Relaxed structures: InBiS2

Films of InBiS2 with (010) faces were cut to different thicknesses. Each has the bulk's composition, and bare surfaces. Indices refer to the conventional cell of the ordered crystal (C2/m). On the hexagonal axes of the simpler crystal in which In and Bi aren't told apart, (010) is of the type {11-20}. The in-plane lattice was held at the bulk's, and all atoms relaxed.

The (010) surface of InBiS2 (C2/m), 3.7 Å film, relaxed in r2SCAN:
16
Lattice="6.5343 0.0154 0 -2.1476 16.8839 0 0 0 14.8554" pbc="T T F"
S 1.67 1.423 6.174
S 2.717 15.477 6.174
S 0.557 6.976 6.277
S 3.83 9.923 6.277
Bi 1.411 4.044 6.857
Bi 2.976 12.855 6.857
In 2.193 8.45 7.337
In 0 0 7.424
In -1.074 8.442 7.431
In 3.267 0.008 7.518
Bi 4.05 4.413 7.999
Bi 0.337 12.486 7.999
S 4.904 1.481 8.579
S -0.517 15.418 8.579
S 3.791 7.035 8.681
S 0.596 9.865 8.681

The (010) surface of InBiS2 (C2/m), 3.7 Å film, relaxed in PBEsol:
16
Lattice="6.4588 0.0067 0 -2.145 16.802 0 0 0 14.8554" pbc="T T F"
S 1.641 1.44 6.152
S 2.673 15.369 6.152
S 0.547 6.905 6.314
S 3.767 9.903 6.314
Bi 1.355 4.055 6.881
Bi 2.959 12.753 6.881
In 0 0 7.39
In 2.157 8.404 7.386
In 3.229 0.003 7.469
In -1.073 8.401 7.466
Bi 4.032 4.352 7.974
Bi 0.282 12.456 7.974
S 4.839 1.502 8.541
S -0.525 15.306 8.541
S 3.745 6.968 8.704
S 0.568 9.841 8.704

The (010) surface of InBiS2 (C2/m), 5.6 Å film, relaxed in r2SCAN:
24
Lattice="6.5343 0.0154 0 -2.1476 16.8839 0 0 0 16.7107" pbc="T T F"
S 0.935 7.078 6.348
S 3.452 9.821 6.348
S 1.244 1.365 6.373
S 3.142 15.534 6.373
In 3.267 0.008 6.707
In -1.074 8.442 6.653
Bi 1.14 4.173 6.798
Bi 3.247 12.726 6.798
In 0 0 8.355
S 4.463 1.566 8.355
Bi 3.831 4.261 8.355
S 4.209 6.95 8.355
In 2.193 8.45 8.355
S 0.178 9.949 8.355
Bi 0.555 12.638 8.355
S -0.076 15.333 8.355
Bi 1.14 4.173 9.913
Bi 3.247 12.726 9.913
In 3.267 0.008 10.003
In -1.074 8.442 10.058
S 1.244 1.365 10.338
S 3.142 15.534 10.338
S 0.935 7.078 10.363
S 3.452 9.821 10.363

The (010) surface of InBiS2 (C2/m), 5.6 Å film, relaxed in PBEsol:
24
Lattice="6.4588 0.0067 0 -2.145 16.802 0 0 0 16.7107" pbc="T T F"
S 1.212 1.372 6.381
S 0.934 7.027 6.353
S 3.38 9.782 6.353
S 3.102 15.437 6.381
In 3.229 0.003 6.712
In -1.073 8.401 6.659
Bi 1.1 4.161 6.808
Bi 3.214 12.648 6.808
In 0 0 8.355
S 4.405 1.567 8.355
Bi 3.798 4.227 8.355
S 4.161 6.902 8.355
In 2.157 8.404 8.355
S 0.153 9.907 8.355
Bi 0.515 12.582 8.355
S -0.092 15.241 8.355
Bi 1.1 4.161 9.903
Bi 3.214 12.648 9.903
In 3.229 0.003 9.999
In -1.073 8.401 10.052
S 1.212 1.372 10.33
S 3.102 15.437 10.33
S 0.934 7.027 10.358
S 3.38 9.782 10.358

The (010) surface of InBiS2 (C2/m), 7.4 Å film, relaxed in r2SCAN:
32
Lattice="6.5343 0.0154 0 -2.1476 16.8839 0 0 0 18.5661" pbc="T T F"
S 1.334 1.442 6.259
S 0.866 7.01 6.31
S 3.52 9.889 6.31
S 3.053 15.458 6.259
In 3.267 0.008 6.84
In -1.074 8.442 6.901
Bi 1.091 4.239 7.089
Bi 3.296 12.66 7.089
In 0 0 7.925
In 2.193 8.45 7.997
Bi 4.366 4.231 8.308
Bi 0.021 12.668 8.308
S 4.51 1.473 8.459
S 4.22 6.984 8.505
S 0.167 9.915 8.505
S -0.123 15.426 8.459
S 1.241 1.473 10.061
S 0.951 6.984 10.107
S 3.436 9.915 10.107
S 3.146 15.426 10.061
Bi 1.095 4.226 10.258
Bi 3.292 12.673 10.258
In 3.267 0.008 10.569
In -1.074 8.442 10.641
Bi 4.37 4.218 11.477
Bi 0.017 12.681 11.477
In 0 0 11.666
In 2.193 8.45 11.726
S 4.594 1.447 12.256
S 4.126 7.016 12.307
S 0.26 9.884 12.307
S -0.207 15.452 12.256

The (010) surface of InBiS2 (C2/m), 7.4 Å film, relaxed in PBEsol:
32
Lattice="6.4588 0.0067 0 -2.145 16.802 0 0 0 18.5661" pbc="T T F"
S 1.304 1.458 6.279
S 0.859 6.951 6.324
S 3.454 9.857 6.324
S 3.01 15.351 6.279
In 3.229 0.003 6.848
In -1.073 8.401 6.9
Bi 1.076 4.212 7.101
Bi 3.238 12.597 7.101
In 0 0 7.953
In 2.157 8.404 8.017
Bi 4.309 4.205 8.314
Bi 0.005 12.604 8.314
S 4.443 1.468 8.48
S 4.175 6.937 8.524
S 0.139 9.872 8.524
S -0.129 15.341 8.48
S 1.211 1.471 10.042
S 3.102 15.338 10.042
S 0.943 6.94 10.086
S 3.371 9.869 10.086
Bi 1.077 4.203 10.252
Bi 3.237 12.606 10.252
In 3.229 0.003 10.549
In -1.073 8.401 10.613
Bi 4.31 4.196 11.465
Bi 0.004 12.613 11.465
In 0 0 11.666
In 2.157 8.404 11.719
S 4.527 1.456 12.242
S -0.213 15.352 12.242
S 4.082 6.95 12.287
S 0.232 9.859 12.287

The (010) surface of InBiS2 (C2/m), 9.3 Å film, relaxed in r2SCAN:
40
Lattice="6.5343 0.0154 0 -2.1476 16.8839 0 0 0 20.4215" pbc="T T F"
S 0.922 7.074 6.223
S 3.465 9.825 6.223
S 1.256 1.392 6.306
S 3.131 15.507 6.306
In -1.074 8.442 6.631
In 3.267 0.008 6.701
Bi 1.313 4.15 6.793
Bi 3.074 12.749 6.793
In 2.193 8.45 8.061
In 0 0 8.201
S 4.414 1.532 8.351
S 4.257 6.974 8.351
S 0.129 9.925 8.351
S -0.027 15.368 8.351
Bi 3.964 4.247 8.468
Bi 0.423 12.652 8.468
In 3.267 0.008 10.211
S 1.112 1.397 10.211
Bi 1.093 4.277 10.211
S 1.093 7.043 10.211
In -1.074 8.442 10.211
S 3.294 9.857 10.211
Bi 3.293 12.622 10.211
S 3.275 15.503 10.211
Bi 3.964 4.247 11.954
Bi 0.423 12.652 11.954
S 4.414 1.532 12.071
S 4.257 6.974 12.07
S 0.129 9.925 12.07
S -0.027 15.368 12.071
In 0 0 12.221
In 2.193 8.45 12.36
Bi 1.313 4.15 13.628
Bi 3.074 12.749 13.628
In 3.267 0.008 13.721
In -1.074 8.442 13.791
S 1.256 1.392 14.115
S 3.131 15.507 14.115
S 0.922 7.074 14.198
S 3.465 9.825 14.198

The (010) surface of InBiS2 (C2/m), 9.3 Å film, relaxed in PBEsol:
40
Lattice="6.4588 0.0067 0 -2.145 16.802 0 0 0 20.4215" pbc="T T F"
S 1.234 1.426 6.332
S 0.93 6.985 6.29
S 3.384 9.824 6.29
S 3.08 15.383 6.332
In 3.229 0.003 6.702
In -1.073 8.401 6.665
Bi 1.21 4.183 6.93
Bi 3.104 12.625 6.93
In 2.157 8.404 8.142
In 0 0 8.196
S 4.367 1.512 8.375
S 4.22 6.92 8.372
S 0.094 9.889 8.372
S -0.053 15.297 8.375
Bi 4.084 4.212 8.532
Bi 0.23 12.596 8.532
In 3.229 0.003 10.211
S 1.072 1.409 10.211
Bi 0.973 4.216 10.211
S 1.077 6.995 10.211
In -1.073 8.401 10.211
S 3.237 9.814 10.211
Bi 3.341 12.593 10.211
S 3.242 15.4 10.211
Bi 4.084 4.212 11.889
Bi 0.23 12.596 11.889
S 4.367 1.512 12.046
S 4.22 6.92 12.049
S 0.094 9.889 12.049
S -0.053 15.297 12.046
In 0 0 12.225
In 2.157 8.404 12.28
Bi 1.21 4.183 13.491
Bi 3.104 12.625 13.491
In 3.229 0.003 13.719
In -1.073 8.401 13.756
S 1.234 1.426 14.09
S 0.93 6.985 14.131
S 3.384 9.824 14.131
S 3.08 15.383 14.09
